Relaxed structures: ZrFe4Au

Biaxial strain was applied to ZrFe4Au in the (001) plane. Positive strain is tensile. The atoms and the rest of the lattice relaxed, so that the only stress is the imposed one.

ZrFe4Au (F-43m), spin-polarized, relaxed in BEEF-vdW (VASP):
{"group": "F-43m", "cell": {"a": 6.99}, "sites": [["Au", "4d", 0.25, 0.25, 0.75], ["Fe", "16e", 0.1259, 0.1259, 0.3741], ["Zr", "4a", 0, 0, 0]]}

ZrFe4Au (F-43m), spin-polarized, relaxed in HISS (our DFT code):
{"group": "F-43m", "cell": {"a": 7.1}, "sites": [["Au", "4c", 0.25, 0.25, 0.25], ["Fe", "16e", 0.1238, 0.1238, 0.6238], ["Zr", "4a", 0, 0, 0]]}

ZrFe4Au (F-43m), -0.5% biaxial strain in the (001) plane, spin-polarized, relaxed in r2SCAN (our DFT code):
{"group": "I-4m2", "cell": {"a": 4.908, "c": 7.009}, "sites": [["Au", "2d", 0, 0.5, 0.75], ["Fe", "8i", 0, 0.2517, 0.374], ["Zr", "2a", 0, 0, 0]]}

ZrFe4Au (F-43m), -0.5% biaxial strain in the (001) plane, spin-polarized, relaxed in PBEsol (our DFT code):
{"group": "I-4m2", "cell": {"a": 4.802, "c": 6.858}, "sites": [["Au", "2d", 0, 0.5, 0.75], ["Fe", "8i", 0, 0.2499, 0.375], ["Zr", "2a", 0, 0, 0]]}

ZrFe4Au (F-43m), -0.5% biaxial strain in the (001) plane, spin-polarized, relaxed in HSE06 (our DFT code):
{"group": "I-4m2", "cell": {"a": 4.978, "c": 7.105}, "sites": [["Au", "2d", 0, 0.5, 0.75], ["Fe", "8i", 0, 0.2493, 0.375], ["Zr", "2a", 0, 0, 0]]}

ZrFe4Au (F-43m), -0.5% biaxial strain in the (001) plane, spin-polarized, relaxed in HISS (our DFT code):
{"group": "I-4m2", "cell": {"a": 4.996, "c": 7.14}, "sites": [["Au", "2d", 0, 0.5, 0.75], ["Fe", "8i", 0, 0.2474, 0.3761], ["Zr", "2a", 0, 0, 0]]}

ZrFe4Au (F-43m), -1% biaxial strain in the (001) plane, spin-polarized, relaxed in r2SCAN (our DFT code):
{"group": "I-4m2", "cell": {"a": 4.883, "c": 7.042}, "sites": [["Au", "2d", 0, 0.5, 0.75], ["Fe", "8i", 0, 0.2516, 0.3739], ["Zr", "2a", 0, 0, 0]]}

ZrFe4Au (F-43m), -1% biaxial strain in the (001) plane, spin-polarized, relaxed in PBEsol (our DFT code):
{"group": "I-4m2", "cell": {"a": 4.778, "c": 6.892}, "sites": [["Au", "2d", 0, 0.5, 0.75], ["Fe", "8i", 0, 0.2498, 0.375], ["Zr", "2a", 0, 0, 0]]}

ZrFe4Au (F-43m), -1% biaxial strain in the (001) plane, spin-polarized, relaxed in HSE06 (our DFT code):
{"group": "I-4m2", "cell": {"a": 4.953, "c": 7.137}, "sites": [["Au", "2d", 0, 0.5, 0.75], ["Fe", "8i", 0, 0.2492, 0.3748], ["Zr", "2a", 0, 0, 0]]}

ZrFe4Au (F-43m), -1% biaxial strain in the (001) plane, spin-polarized, relaxed in HISS (our DFT code):
{"group": "I-4m2", "cell": {"a": 4.971, "c": 7.177}, "sites": [["Au", "2d", 0, 0.5, 0.75], ["Fe", "8i", 0, 0.2473, 0.3759], ["Zr", "2a", 0, 0, 0]]}

ZrFe4Au (F-43m), -1.5% biaxial strain in the (001) plane, spin-polarized, relaxed in r2SCAN (our DFT code):
{"group": "I-4m2", "cell": {"a": 4.858, "c": 7.077}, "sites": [["Au", "2d", 0, 0.5, 0.75], ["Fe", "8i", 0, 0.2515, 0.3738], ["Zr", "2a", 0, 0, 0]]}

ZrFe4Au (F-43m), -1.5% biaxial strain in the (001) plane, spin-polarized, relaxed in PBEsol (our DFT code):
{"group": "I-4m2", "cell": {"a": 4.754, "c": 6.926}, "sites": [["Au", "2d", 0, 0.5, 0.75], ["Fe", "8i", 0, 0.2497, 0.375], ["Zr", "2a", 0, 0, 0]]}

ZrFe4Au (F-43m), -1.5% biaxial strain in the (001) plane, spin-polarized, relaxed in BEEF-vdW (VASP):
{"group": "I-4m2", "cell": {"a": 4.869, "c": 7.094}, "sites": [["Au", "2d", 0, 0.5, 0.75], ["Fe", "8i", 0, 0.2516, 0.3742], ["Zr", "2a", 0, 0, 0]]}

ZrFe4Au (F-43m), -1.5% biaxial strain in the (001) plane, spin-polarized, relaxed in HSE06 (our DFT code):
{"group": "I-4m2", "cell": {"a": 4.928, "c": 7.168}, "sites": [["Au", "2d", 0, 0.5, 0.75], ["Fe", "8i", 0, 0.249, 0.3746], ["Zr", "2a", 0, 0, 0]]}

ZrFe4Au (F-43m), -1.5% biaxial strain in the (001) plane, spin-polarized, relaxed in HISS (our DFT code):
{"group": "I-4m2", "cell": {"a": 4.946, "c": 7.212}, "sites": [["Au", "2d", 0, 0.5, 0.75], ["Fe", "8i", 0, 0.2472, 0.3758], ["Zr", "2a", 0, 0, 0]]}

ZrFe4Au (F-43m), -1.5% biaxial strain in the (001) plane, other dimensions held, spin-polarized, relaxed in r2SCAN (our DFT code):
{"group": "I-4m2", "cell": {"a": 4.858, "c": 6.975}, "sites": [["Au", "2d", 0, 0.5, 0.75], ["Fe", "8i", 0, 0.2516, 0.374], ["Zr", "2a", 0, 0, 0]]}

ZrFe4Au (F-43m), -1.5% biaxial strain in the (001) plane, other dimensions held, spin-polarized, relaxed in PBEsol (our DFT code):
{"group": "I-4m2", "cell": {"a": 4.754, "c": 6.825}, "sites": [["Au", "2d", 0, 0.5, 0.75], ["Fe", "8i", 0, 0.2495, 0.3752], ["Zr", "2a", 0, 0, 0]]}

ZrFe4Au (F-43m), -1.5% biaxial strain in the (001) plane, other dimensions held, spin-polarized, relaxed in HSE06 (our DFT code):
{"group": "I-4m2", "cell": {"a": 4.928, "c": 7.075}, "sites": [["Au", "2d", 0, 0.5, 0.75], ["Fe", "8i", 0, 0.2494, 0.3749], ["Zr", "2a", 0, 0, 0]]}

ZrFe4Au (F-43m), -1.5% biaxial strain in the (001) plane, other dimensions held, spin-polarized, relaxed in HISS (our DFT code):
{"group": "I-4m2", "cell": {"a": 4.946, "c": 7.102}, "sites": [["Au", "2d", 0, 0.5, 0.75], ["Fe", "8i", 0, 0.2478, 0.3757], ["Zr", "2a", 0, 0, 0]]}
